WRuCoAl9 (R3)

This crystal was modelled from MoRuCoAl9 (R3; itself made from MoAl5 by substitution) by replacing Mo by W.

How was it computed?
Structure relaxed by PBEsol in the program VASP. Also run on that structure: r2SCAN (GPAW). Relaxed separately: the machine-learned potential PET-OMat-S.

Computing times, on virtual CPUs of a shared Intel Xeon server
Method | k-points | One run
PBEsol (VASP) | 8×8×8 | not given
r2SCAN (GPAW) | 8×8×8 | 36 min on 8 CPUs
PET-OMat-S | n/a | under 1 s on 1 CPU
PBEsol+DMFT (w2dynamics) | 8×8×8 | not given
One run is the wall time to compute the 12-atom cell from scratch, at fixed geometry with those k-points, plus any analysis of its bands, orbitals and charges, which differs between methods. DMFT's k-points and times are for primitive cells, which can have fewer atoms, and one run covers its bands and all the iterations of its loop.

The density of states is a broadened average over interpolated bands, and can be 20% or more from the value at the Fermi level itself. The spins were started parallel, and another order may lie lower.

Where are the atoms?
data_WRuCoAl9
_symmetry_space_group_name_H-M 'R3'
_symmetry_Int_Tables_number 146
_cell_length_a 4.854
_cell_length_b 4.854
_cell_length_c 25.392
_cell_angle_alpha 90
_cell_angle_beta 90
_cell_angle_gamma 120
loop_
_atom_site_label
_atom_site_fract_x
_atom_site_fract_y
_atom_site_fract_z
Al1 0.014 0.6519 0.2544
Al2 0.3351 0.0049 0.079
Al3 0 0 0.8323
Al4 0 0 0.3305
Al5 0 0 0.1692
Co1 0 0 0.6704
W1 0 0 0.4986
Ru1 0 0 0.9989

What is known of its stability?
At 0 K, PET-OMat-S finds no imaginary vibration in a supercell of 48 atoms.

What does the calculation predict?
Property | PBEsol | PET-OMat-S | r2SCAN
Formation energy (eV/atom) | −0.246 | −0.238 | n/a
Spin moment per atom (μB) | 0.10 | n/a | 0.12
Volume per atom (Å³) | 14.39 | 14.72 | n/a
Bulk modulus (GPa) | n/a | 133 | n/a
Density of states within 0.4 eV of E_F (states/eV per atom) | 0.38 | n/a | 0.30

It has no band gap in PBEsol, and the states at the Fermi level are mainly Co d and Ru d. Dynamical mean-field theory (PBEsol+DMFT in w2dynamics; U = 7.3 eV and J = 0.88 eV on Co d; U = 4.7 eV and J = 0.62 eV on Ru d) describes the paramagnet at 600 K. Such results depend on U and J. The paramagnet is a metal whose quasiparticles are damped, so its mass enhancement is rough. It has a mass enhancement of 2.2 and unscreened d moments of up to 0.7 μB.